Relaxed structures: CoNiGeSi

Biaxial strain was applied to CoNiGeSi in the (001) plane. Positive strain is tensile. Indices refer to the conventional cell of the ordered crystal (P21). The atoms and the rest of the lattice relaxed, so that the only stress is the imposed one.

CoNiGeSi (P21), relaxed in WC (SIESTA):
{"group": "P2_1", "cell": {"a": 4.53, "b": 4.509, "c": 4.544, "beta": 90.58}, "sites": [["Co", "2a", 0.3975, 0.1418, 0.3447], ["Ge", "2a", 0.0974, 0.8456, 0.6556], ["Ni", "2a", 0.1089, 0.3563, 0.863], ["Si", "2a", 0.4143, 0.6564, 0.1583]]}

CoNiGeSi (P21), -1.6% biaxial strain in the (001) plane, relaxed in PBE (VASP):
{"group": "P2_1", "cell": {"a": 4.503, "b": 4.482, "c": 4.672, "beta": 90.7}, "sites": [["Co", "2a", 0.3983, 0.1396, 0.3434], ["Ge", "2a", 0.098, 0.847, 0.6553], ["Ni", "2a", 0.1075, 0.3581, 0.8661], ["Si", "2a", 0.4138, 0.6552, 0.1592]]}

CoNiGeSi (P21), -1.6% biaxial strain in the (001) plane, relaxed in WC (SIESTA):
{"group": "P2_1", "cell": {"a": 4.457, "b": 4.438, "c": 4.625, "beta": 90.8}, "sites": [["Co", "2a", 0.4001, 0.1405, 0.3422], ["Ge", "2a", 0.0969, 0.8474, 0.6544], ["Ni", "2a", 0.1046, 0.3574, 0.865], ["Si", "2a", 0.4143, 0.6548, 0.1584]]}

CoNiGeSi (P21), -0.8% biaxial strain in the (001) plane, relaxed in PBE (VASP):
{"group": "P2_1", "cell": {"a": 4.54, "b": 4.518, "c": 4.627, "beta": 90.62}, "sites": [["Co", "2a", 0.3973, 0.1401, 0.3445], ["Ge", "2a", 0.0983, 0.846, 0.6554], ["Ni", "2a", 0.1091, 0.3579, 0.8652], ["Si", "2a", 0.4143, 0.6559, 0.1589]]}

CoNiGeSi (P21), -0.8% biaxial strain in the (001) plane, relaxed in WC (SIESTA):
{"group": "P2_1", "cell": {"a": 4.493, "b": 4.474, "c": 4.584, "beta": 90.68}, "sites": [["Co", "2a", 0.3986, 0.1412, 0.3434], ["Ge", "2a", 0.0974, 0.8464, 0.655], ["Ni", "2a", 0.1065, 0.3567, 0.8637], ["Si", "2a", 0.4141, 0.6556, 0.1584]]}

CoNiGeSi (P21), +0.8% biaxial strain in the (001) plane, relaxed in PBE (VASP):
{"group": "P2_1", "cell": {"a": 4.546, "b": 4.591, "c": 4.613, "beta": 90.45}, "sites": [["Co", "2a", 0.3475, 0.3596, 0.3949], ["Ge", "2a", 0.3445, 0.1558, 0.9015], ["Ni", "2a", 0.1358, 0.6417, 0.8871], ["Si", "2a", 0.1581, 0.8429, 0.4158]]}

CoNiGeSi (P21), +0.8% biaxial strain in the (001) plane, relaxed in WC (SIESTA):
{"group": "P2_1", "cell": {"a": 4.504, "b": 4.546, "c": 4.566, "beta": 90.51}, "sites": [["Co", "2a", 0.3461, 0.3575, 0.3963], ["Ge", "2a", 0.3444, 0.1557, 0.9021], ["Ni", "2a", 0.1377, 0.6438, 0.8892], ["Si", "2a", 0.1581, 0.8429, 0.4146]]}

CoNiGeSi (P21), +1.6% biaxial strain in the (001) plane, relaxed in PBE (VASP):
{"group": "P2_1", "cell": {"a": 4.511, "b": 4.628, "c": 4.649, "beta": 90.4}, "sites": [["Co", "2a", 0.3491, 0.3599, 0.3936], ["Ge", "2a", 0.3446, 0.1566, 0.9016], ["Ni", "2a", 0.1358, 0.641, 0.8848], ["Si", "2a", 0.1577, 0.8425, 0.4169]]}

CoNiGeSi (P21), +1.6% biaxial strain in the (001) plane, relaxed in WC (SIESTA):
{"group": "P2_1", "cell": {"a": 4.466, "b": 4.582, "c": 4.602, "beta": 90.46}, "sites": [["Co", "2a", 0.3478, 0.3572, 0.3947], ["Ge", "2a", 0.3447, 0.1571, 0.9019], ["Ni", "2a", 0.1378, 0.6436, 0.8873], ["Si", "2a", 0.1576, 0.8421, 0.4154]]}

CoNiGeSi (P21), +1.6% biaxial strain in the (001) plane, other dimensions held, relaxed in PBE (VASP):
{"group": "P2_1", "cell": {"a": 4.585, "b": 4.628, "c": 4.649, "beta": 90.54}, "sites": [["Co", "2a", 0.3488, 0.3621, 0.3937], ["Ge", "2a", 0.3441, 0.1562, 0.9021], ["Ni", "2a", 0.1333, 0.6392, 0.8843], ["Si", "2a", 0.1589, 0.8425, 0.4171]]}

CoNiGeSi (P21), +1.6% biaxial strain in the (001) plane, other dimensions held, relaxed in WC (SIESTA):
{"group": "P2_1", "cell": {"a": 4.544, "b": 4.582, "c": 4.602, "beta": 90.59}, "sites": [["Co", "2a", 0.3468, 0.3596, 0.3954], ["Ge", "2a", 0.3442, 0.1561, 0.9025], ["Ni", "2a", 0.1361, 0.6417, 0.8876], ["Si", "2a", 0.1585, 0.8426, 0.416]]}
